V4AuCuC2 (P-6m2)

The starting structure is a calculated one from the Open Quantum Materials Database.

The geometry is from r2SCAN (our DFT code, 500 eV cutoff) under symmetry constraints. Values from PBEsol (our DFT code) follow a separate relaxation.

Computing times, on virtual CPUs of a shared AMD EPYC server
Method | k-points | One run
r2SCAN (our DFT code) | 14×14×3 | 39 s on 1 CPU
PBEsol (our DFT code) | 14×14×3 | 22 s on 1 CPU
SCAN (GPAW) | 14×14×3 | not given
HSE06 (our DFT code) | 11×11×3 | 42 s on 4 CPUs
HISS (our DFT code) | 11×11×3 | 49 s on 4 CPUs
One run is the wall time to compute the 8-atom cell from scratch, at fixed geometry with those k-points, plus any analysis of its bands, orbitals and charges, which differs between methods.

The formation energy's elemental references include diamond-cubic C. The resistivity is only the part that phonons cause in a perfect, ordered crystal, by the Boltzmann equation with harmonic phonons and no thermal expansion. In tests, half of 74 compounds measured 1.1 to 2 times r2SCAN's value, or 1.2 to 2.1 times PBEsol's, in part from their defects. A quarter measured more, carbides often several times as much, and a few about a third less than was computed. Spin-orbit coupling is left out, and can matter with Au: in tests with Ta, W, Re, Ir and Pt, leaving it out put the resistivity 4 to 36% low. The mean over directions is the inverse of the mean conductivity, and is near a polycrystal's value.

The crystal is hexagonal (P-6m2). Its primitive cell in JSON:
{"lattice_angstrom": [[2.901, 0.0, 0.0], [-1.4505, 2.5124, 0.0], [0.0, 0.0, 13.0044]], "species": ["C", "C", "V", "V", "V", "V", "Cu", "Au"], "fractional": [[0.6667, 0.3333, 0.2426], [0.6667, 0.3333, 0.7574], [0.0, 0.0, 0.3263], [0.0, 0.0, 0.6737], [0.3333, 0.6667, 0.1589], [0.3333, 0.6667, 0.8411], [0.0, 0.0, 0.0], [0.3333, 0.6667, 0.5]]}

At 0 K, r2SCAN finds no imaginary vibration in a supercell of 400 atoms.

Property | r2SCAN | PBEsol
Formation energy (eV/atom) | −0.379 | −0.364
Volume per atom (Å³) | 11.85 | 11.63
Resistivity from phonons at 300 K (mean over directions), in μΩ cm | 35.3 | 26.5
Bulk modulus (GPa) | n/a | 202

It has no band gap in r2SCAN, and the states at the Fermi level are mainly V d. It has none in HSE06 or HISS either.